Relaxed structures: Zr4PtGa

In Zr4PtGa, every Zr atom was replaced by Ti or Hf. Each began in the structure of Zr4PtGa, and the atoms and the lattice relaxed within its symmetry.

Zr4PtGa (I422), relaxed in PBEsol (Quantum ESPRESSO):
{"group": "I422", "cell": {"a": 6.655, "c": 5.32}, "sites": [["Ga", "2b", 0, 0, 0.5], ["Pt", "2a", 0, 0, 0], ["Zr", "8j", 0.1565, 0.3435, 0.75]]}

Ti4PtGa (I422), relaxed in PBEsol (Quantum ESPRESSO):
{"group": "I422", "cell": {"a": 6.197, "c": 5.077}, "sites": [["Ga", "2b", 0, 0, 0.5], ["Pt", "2a", 0, 0, 0], ["Ti", "8j", 0.1523, 0.3477, 0.75]]}

Hf4PtGa (I422), relaxed in PBEsol (Quantum ESPRESSO):
{"group": "I422", "cell": {"a": 6.599, "c": 5.274}, "sites": [["Ga", "2b", 0, 0, 0.5], ["Hf", "8j", 0.1564, 0.3436, 0.75], ["Pt", "2a", 0, 0, 0]]}

Ti4PtGa (I422), held on the lattice of Zr4PtGa, relaxed in r2SCAN (VASP):
{"group": "I422", "cell": {"a": 6.71, "c": 5.403}, "sites": [["Ga", "2b", 0, 0, 0.5], ["Pt", "2a", 0, 0, 0], ["Ti", "8j", 0.1589, 0.3411, 0.75]]}

Ti4PtGa (I422), held on the lattice of Zr4PtGa, relaxed in PBEsol (Quantum ESPRESSO):
{"group": "I422", "cell": {"a": 6.655, "c": 5.32}, "sites": [["Ga", "2b", 0, 0, 0.5], ["Pt", "2a", 0, 0, 0], ["Ti", "8j", 0.1576, 0.3424, 0.75]]}
